Relaxed structures: Ta2W2S7Te

One point defect at a time was put into Ta2W2S7Te: Te-on-S antisite (site 3 of 7); S vacancy (site 5 of 7). The perfect cell has 36 atoms. Its lattice was held, and the atoms relaxed.

Ta2W2S7Te (P3m1), relaxed in r2SCAN+D3(BJ)+SOC:
{"group": "P3m1", "cell": {"a": 3.286, "c": 25.064}, "sites": [["S", "1a", 0, 0, 0.3139], ["S", "1a", 0, 0, 0.4384], ["S", "1a", 0, 0, 0.8047], ["S", "1c", "2/3", "1/3", 0.0713], ["S", "1c", "2/3", "1/3", 0.1928], ["S", "1c", "2/3", "1/3", 0.5597], ["S", "1c", "2/3", "1/3", 0.6843], ["Ta", "1a", 0, 0, 0.6219], ["Ta", "1c", "2/3", "1/3", 0.3763], ["Te", "1a", 0, 0, 0.9408], ["W", "1a", 0, 0, 0.132], ["W", "1c", "2/3", "1/3", 0.8639]]}

A neutral Te-on-S antisite (site 3 of 7) in Ta2W2S7Te (P3m1), 36-atom cell, relaxed in r2SCAN+D3(BJ):
{"group": "P31m", "cell": {"a": 5.693, "c": 25.074}, "sites": [["S", "1a", 0, 0, 0.5627], ["S", "1a", 0, 0, 0.6871], ["S", "2b", "1/3", "2/3", 0.1908], ["S", "2b", "1/3", "2/3", 0.5627], ["S", "2b", "1/3", "2/3", 0.6871], ["S", "3c", 0, 0.6655, 0.3196], ["S", "3c", 0, 0.6666, 0.8056], ["S", "3c", 0, 0.667, 0.444], ["S", "3c", 0, 0.6671, 0.9269], ["Ta", "1a", 0, 0, 0.3819], ["Ta", "2b", "1/3", "2/3", 0.3819], ["Ta", "3c", 0, 0.6667, 0.6248], ["Te", "1a", 0, 0, 0.0578], ["Te", "1a", 0, 0, 0.2052], ["Te", "2b", "1/3", "2/3", 0.053], ["W", "1a", 0, 0, 0.8662], ["W", "2b", "1/3", "2/3", 0.8663], ["W", "3c", 0, 0.6542, 0.1311]]}

A neutral Te-on-S antisite (site 3 of 7) in Ta2W2S7Te (P3m1), 36-atom cell, relaxed in rVV10:
{"group": "P31m", "cell": {"a": 5.775, "c": 25.159}, "sites": [["S", "1a", 0, 0, 0.562], ["S", "1a", 0, 0, 0.6876], ["S", "2b", "1/3", "2/3", 0.1918], ["S", "2b", "1/3", "2/3", 0.562], ["S", "2b", "1/3", "2/3", 0.6876], ["S", "3c", 0, 0.6653, 0.3194], ["S", "3c", 0, 0.6665, 0.8044], ["S", "3c", 0, 0.667, 0.445], ["S", "3c", 0, 0.6671, 0.9271], ["Ta", "1a", 0, 0, 0.3824], ["Ta", "2b", "1/3", "2/3", 0.3823], ["Ta", "3c", 0, 0.6667, 0.6246], ["Te", "1a", 0, 0, 0.057], ["Te", "1a", 0, 0, 0.2066], ["Te", "2b", "1/3", "2/3", 0.0519], ["W", "1a", 0, 0, 0.8657], ["W", "2b", "1/3", "2/3", 0.8658], ["W", "3c", 0, 0.6538, 0.1313]]}

A neutral Te-on-S antisite (site 3 of 7) in Ta2W2S7Te (P3m1), 36-atom cell, relaxed in r2SCAN+D3(BJ)+SOC:
{"group": "P31m", "cell": {"a": 5.692, "c": 25.064}, "sites": [["S", "1a", 0, 0, 0.5627], ["S", "1a", 0, 0, 0.687], ["S", "2b", "1/3", "2/3", 0.1908], ["S", "2b", "1/3", "2/3", 0.5627], ["S", "2b", "1/3", "2/3", 0.687], ["S", "3c", 0, 0.6656, 0.3198], ["S", "3c", 0, 0.6666, 0.8055], ["S", "3c", 0, 0.667, 0.4442], ["S", "3c", 0, 0.6671, 0.9269], ["Ta", "1a", 0, 0, 0.382], ["Ta", "2b", "1/3", "2/3", 0.3821], ["Ta", "3c", 0, 0.6667, 0.6247], ["Te", "1a", 0, 0, 0.0576], ["Te", "1a", 0, 0, 0.2052], ["Te", "2b", "1/3", "2/3", 0.0527], ["W", "1a", 0, 0, 0.8662], ["W", "2b", "1/3", "2/3", 0.8662], ["W", "3c", 0, 0.654, 0.1309]]}

A neutral S vacancy (site 5 of 7) in Ta2W2S7Te (P3m1), 36-atom cell, relaxed in r2SCAN+D3(BJ):
{"group": "P31m", "cell": {"a": 5.693, "c": 25.074}, "sites": [["S", "1a", 0, 0, 0.1958], ["S", "1a", 0, 0, 0.6643], ["S", "2b", "1/3", "2/3", 0.1958], ["S", "2b", "1/3", "2/3", 0.5599], ["S", "2b", "1/3", "2/3", 0.6902], ["S", "3c", 0, 0.6665, 0.9292], ["S", "3c", 0, 0.6665, 0.3162], ["S", "3c", 0, 0.667, 0.4407], ["S", "3c", 0, 0.6672, 0.8078], ["Ta", "1a", 0, 0, 0.3783], ["Ta", "2b", "1/3", "2/3", 0.3784], ["Ta", "3c", 0, 0.6261, 0.6251], ["Te", "1a", 0, 0, 0.0599], ["Te", "2b", "1/3", "2/3", 0.0599], ["W", "1a", 0, 0, 0.8686], ["W", "2b", "1/3", "2/3", 0.8684], ["W", "3c", 0, "2/3", 0.1365]]}

A neutral S vacancy (site 5 of 7) in Ta2W2S7Te (P3m1), 36-atom cell, relaxed in rVV10:
{"group": "P31m", "cell": {"a": 5.775, "c": 25.159}, "sites": [["S", "1a", 0, 0, 0.1969], ["S", "1a", 0, 0, 0.663], ["S", "2b", "1/3", "2/3", 0.1969], ["S", "2b", "1/3", "2/3", 0.5588], ["S", "2b", "1/3", "2/3", 0.6908], ["S", "3c", 0, 0.6665, 0.9296], ["S", "3c", 0, 0.6665, 0.3161], ["S", "3c", 0, 0.6671, 0.4419], ["S", "3c", 0, 0.6672, 0.8067], ["Ta", "1a", 0, 0, 0.3789], ["Ta", "2b", "1/3", "2/3", 0.3789], ["Ta", "3c", 0, 0.6241, 0.6248], ["Te", "1a", 0, 0, 0.059], ["Te", "2b", "1/3", "2/3", 0.059], ["W", "1a", 0, 0, 0.8682], ["W", "2b", "1/3", "2/3", 0.8681], ["W", "3c", 0, 0.6667, 0.1369]]}

A neutral S vacancy (site 5 of 7) in Ta2W2S7Te (P3m1), 36-atom cell, relaxed in r2SCAN+D3(BJ)+SOC:
{"group": "P31m", "cell": {"a": 5.692, "c": 25.064}, "sites": [["S", "1a", 0, 0, 0.1958], ["S", "1a", 0, 0, 0.6645], ["S", "2b", "1/3", "2/3", 0.1958], ["S", "2b", "1/3", "2/3", 0.5599], ["S", "2b", "1/3", "2/3", 0.6902], ["S", "3c", 0, 0.6665, 0.9293], ["S", "3c", 0, 0.6665, 0.3162], ["S", "3c", 0, 0.667, 0.4407], ["S", "3c", 0, 0.6672, 0.8078], ["Ta", "1a", 0, 0, 0.3784], ["Ta", "2b", "1/3", "2/3", 0.3784], ["Ta", "3c", 0, 0.626, 0.6251], ["Te", "1a", 0, 0, 0.0597], ["Te", "2b", "1/3", "2/3", 0.0597], ["W", "1a", 0, 0, 0.8686], ["W", "2b", "1/3", "2/3", 0.8685], ["W", "3c", 0, 0.6667, 0.1365]]}
